Relaxed structures: Mn2SbVO6

Films of Mn2SbVO6 with (010) faces were cut to different thicknesses. Each has the bulk's composition, and bare surfaces. The in-plane lattice was held at the bulk's, and all atoms relaxed.

Mn2SbVO6 (P21/c), spin-polarized, not the ground state, relaxed in PBEsol:
{"group": "P2_1/c", "cell": {"a": 5.22, "b": 5.361, "c": 9.197, "beta": 123.99}, "sites": [["Mn", "4e", 0.2374, 0.5479, 0.2475], ["O", "4e", 0.117, 0.6877, 0.9359], ["O", "4e", 0.2452, 0.186, 0.9307], ["O", "4e", 0.3747, 0.5631, 0.7493], ["Sb", "2d", 0.5, 0, 0.5], ["V", "2a", 0, 0, 0]]}

Mn2SbVO6 (P21/c), spin-polarized, not the ground state, relaxed in r2SCAN:
{"group": "P2_1/c", "cell": {"a": 5.219, "b": 5.369, "c": 9.252, "beta": 123.63}, "sites": [["Mn", "4e", 0.234, 0.5474, 0.2461], ["O", "4e", 0.1267, 0.691, 0.9397], ["O", "4e", 0.241, 0.1947, 0.9291], ["O", "4e", 0.3796, 0.5608, 0.7566], ["Sb", "2d", 0.5, 0, 0.5], ["V", "2a", 0, 0, 0]]}

The (010) surface of Mn2SbVO6 (P21/c), 5.4 Å film, spin-polarized, not the ground state, relaxed in HSE06:
20
Lattice="5.2283 0.0044 0 -0.0717 7.6591 0 0 0 17.693" pbc="T T F"
O 1.04 3.827 5.828
O 3.611 3.18 5.946
V 2.335 3.788 6.793
Mn 5.11 2.321 7.045
O 0.187 7.625 7.145
Sb 2.123 7.628 7.293
O 2.57 5.518 7.409
Mn 4.655 5.817 7.801
O 1.905 2.411 7.856
O 4.79 3.864 8.453
O 2.211 0.032 9.24
O 4.483 6.243 9.837
Mn 2.077 1.985 9.892
O -0.008 1.687 10.284
Sb 4.773 3.801 10.4
O 2.837 3.798 10.548
Mn 2.46 6.148 10.648
V 4.913 7.62 10.9
O 0.961 7.008 11.747
O 3.618 7.659 11.865

The (010) surface of Mn2SbVO6 (P21/c), 5.4 Å film, spin-polarized, not the ground state, relaxed in PBEsol:
20
Lattice="5.2196 0.0003 0 -0.0777 7.6251 0 0 0 17.693" pbc="T T F"
O 1.017 3.77 5.859
O 3.605 3.03 5.968
V 2.353 3.748 6.824
Mn 5.12 2.389 7.011
O 0.153 7.601 7.178
Sb 2.19 0.055 7.332
O 2.626 5.475 7.377
Mn 4.625 5.829 7.766
O 1.857 2.346 7.898
O 4.774 3.885 8.382
O 2.203 0.072 9.311
O 4.428 6.159 9.795
Mn 2.054 2.016 9.927
O 0.055 1.662 10.316
Sb 4.76 3.867 10.361
O 2.801 3.788 10.515
Mn 2.472 6.201 10.682
V 4.924 7.561 10.869
O 0.956 6.843 11.725
O 3.588 7.583 11.834

The (010) surface of Mn2SbVO6 (P21/c), 5.4 Å film, spin-polarized, not the ground state, relaxed in r2SCAN:
20
Lattice="5.2187 -0.0057 0 -0.0864 7.7031 0 0 0 17.693" pbc="T T F"
O 1.011 3.859 5.872
O 3.599 3.154 5.972
V 2.332 3.808 6.835
Mn 5.102 2.363 7.047
O 0.171 7.635 7.147
Sb 2.112 7.664 7.295
O 2.575 5.555 7.433
Mn 4.658 5.832 7.786
O 1.87 2.426 7.895
O 4.753 3.891 8.439
O 2.187 0.042 9.254
O 4.437 6.274 9.798
Mn 2.091 1.983 9.907
O 0.009 1.707 10.26
Sb 4.765 3.81 10.398
O 2.823 3.781 10.546
Mn 2.45 6.218 10.646
V 4.898 7.657 10.858
O 0.947 7.008 11.721
O 3.663 0.004 11.821
